Relaxed structures: Cu2ClI

In Cu2ClI, every Cu atom was replaced by Li, Ag or Au. Each began in the structure of Cu2ClI, and the atoms and the lattice relaxed within its symmetry.

Li2ClI (P4mm), unstable to distortion according to a learned potential, relaxed in PBE+D3(BJ) (VASP):
{"group": "P4mm", "cell": {"a": 4.611, "c": 4.201}, "sites": [["Cl", "1a", 0, 0, 0.8032], ["I", "1b", 0.5, 0.5, 0.3251], ["Li", "2c", 0, 0.5, 0.9359]]}
